Relaxed structures: Mo3WS4Se4

In a sheet of Mo3WS4Se4, every Mo atom was replaced by Nb, Sn or Re. Each began in the structure of Mo3WS4Se4, and the atoms and the in-plane lattice relaxed within its symmetry.

A sheet of Mo3WS4Se4, relaxed in LDA (VASP):
12
Lattice="6.3743 0 0 -3.1871 5.5203 0 0 0 16.2426" pbc="T T F"
S 1.594 0.919 6.508
S 4.781 0.92 6.511
S -0.001 3.681 6.508
S 3.188 3.681 6.508
Mo 3.191 0.002 8.034
Mo 6.371 0.002 8.034
W 1.594 2.76 8.026
Mo 4.781 2.756 8.034
Se 1.594 0.918 9.728
Se 4.781 0.92 9.73
Se -0.002 3.681 9.728
Se 3.189 3.681 9.728

A sheet of Nb3WS4Se4, relaxed in LDA (VASP):
12
Lattice="6.6196 0 0 -3.3098 5.7327 0 0 0 16.2809" pbc="T T F"
S 4.965 0.955 6.477
S 1.655 0.975 6.567
S 0.017 3.812 6.567
S 3.293 3.812 6.567
Nb 3.364 0.031 8.036
Nb 6.565 0.031 8.036
Nb 4.965 2.804 8.036
W 1.655 2.866 8.042
Se 1.655 0.975 9.726
Se 0.017 3.812 9.726
Se 3.293 3.812 9.726
Se 4.965 0.955 9.814

A sheet of Sn3WS4Se4, unstable to distortion according to a learned potential, relaxed in LDA (VASP):
12
Lattice="7.2758 0 0 -3.6379 6.301 0 0 0 16.2908" pbc="T T F"
S 1.819 1.196 6.483
S 0.126 4.128 6.483
S 3.512 4.128 6.483
S 5.457 1.05 6.651
W 1.819 3.151 7.637
Sn 3.667 0.017 8.214
Sn 7.247 0.017 8.214
Sn 5.457 3.117 8.214
Se 1.819 1.478 9.664
Se 0.371 3.987 9.664
Se 3.267 3.987 9.664
Se 5.457 1.05 10.009

A sheet of Re3WS4Se4, unstable to distortion according to a learned potential, relaxed in LDA (VASP):
12
Lattice="6.2739 0 0 -3.137 5.4334 0 0 0 16.2315" pbc="T T F"
S 1.568 0.935 6.418
S 0.026 3.607 6.418
S 3.111 3.607 6.418
S 4.705 0.906 6.643
W 1.568 2.717 8.009
Re -1.568 2.889 8.013
Re -2.987 5.347 8.013
Re -0.15 5.347 8.013
Se 4.705 0.906 9.598
Se 1.568 0.935 9.828
Se 0.025 3.608 9.828
Se 3.112 3.608 9.828

A sheet of Sn3WS4Se4, held on the lattice of Mo3WS4Se4, relaxed in LDA (VASP):
12
Lattice="6.3746 0 0 -3.1873 5.5206 0 0 0 16.2426" pbc="T T F"
S 4.781 0.92 6.322
S 1.594 1.046 6.319
S 0.109 3.617 6.319
S 3.078 3.617 6.319
Sn 3.193 0.003 7.979
Sn 6.369 0.003 7.979
W 1.594 2.76 7.968
Sn 4.781 2.753 7.979
Se 1.594 1.083 9.877
Se 0.141 3.599 9.877
Se 3.047 3.599 9.877
Se 4.781 0.92 10.261
